Tetragonal TiCoIrAg from first principles

This crystal was modelled from TiCoNiAl (F-43m) by rearranging the Al and Ti atoms into a pattern of space group P4222, then replacing Ni by Ir, then replacing Al by Ag.

How was it computed?
r2SCAN: meta-GGA DFT, gave the structure
PBEsol: plane-wave DFT, relaxed for itself

Computing times, on virtual CPUs of a shared AMD EPYC server
Method | k-points | One run
r2SCAN | 5×5×5 | 2.2 min on 2 CPUs
PBEsol | 5×5×5 | 2.4 min on 1 CPU
r2SCAN+rVV10 | 5×5×5 | 2.5 min on 4 CPUs
PBEsol+DMFT (w2dynamics) | 6×6×6 | not given
One run is the wall time to compute the 16-atom cell from scratch, at fixed geometry with those k-points, plus any analysis of its bands, orbitals and charges, which differs between methods. DMFT's k-points and times are for primitive cells, which can have fewer atoms, and one run covers its bands and all the iterations of its loop.

A machine-learned potential finds that this structure, once disturbed, distorts and gains at least 7 meV per atom. r2SCAN tends to overstate a metal's moments. The density of states is a broadened average over interpolated bands, and can be 20% or more from the value at the Fermi level itself. Bulk TiCoIrAg was computed with parallel spins. At its relaxed geometry under PBEsol, the lower of two antiparallel starts ends within 15 meV per magnetic atom, so the true order is left open. That test may not hold for r2SCAN, which finds much larger moments.

Where are the atoms?
data_TiCoIrAg
_symmetry_space_group_name_H-M 'P4222'
_symmetry_Int_Tables_number 93
_cell_length_a 6.316
_cell_length_b 6.316
_cell_length_c 5.905
_cell_angle_alpha 90
_cell_angle_beta 90
_cell_angle_gamma 90
loop_
_atom_site_label
_atom_site_fract_x
_atom_site_fract_y
_atom_site_fract_z
Ag1 0 0.5 0
Ag2 0.5 0.5 0
Ti1 0 0 0
Ti2 0.5 0 0
Co1 0.2429 0.2429 0.75
Ir1 0.2286 0.2286 0.25

What does the calculation predict?
Property | Method and value
Formation energy (eV/atom) | PBEsol gives −0.105
Spin moment per atom (μB) | PBEsol gives 0.20
Volume per atom (Å³) | PBEsol gives 14.13
Density of states within 0.4 eV of E_F (states/eV per atom) | PBEsol gives 0.80

The hybrid HSE12s in a DFT program has no result, as its electronic state failed the program's own checks. The hybrid HSE06 in a DFT program has no result, as its electronic state failed the program's own checks. Dynamical mean-field theory (PBEsol+DMFT in w2dynamics; U = 7.3 eV and J = 0.88 eV on Co d; U = 3.7 eV and J = 0.57 eV on Ti d) describes the paramagnet at 600 K. Such results depend on U and J. The paramagnet is a Fermi liquid. It has a mass enhancement of 2.1 and unscreened d moments of up to 0.8 μB.

What is known of its stability?
At 0 K, the machine-learned potential PET-OMat-S finds it unstable, with imaginary vibration at the zone centre (down to 47i cm⁻¹).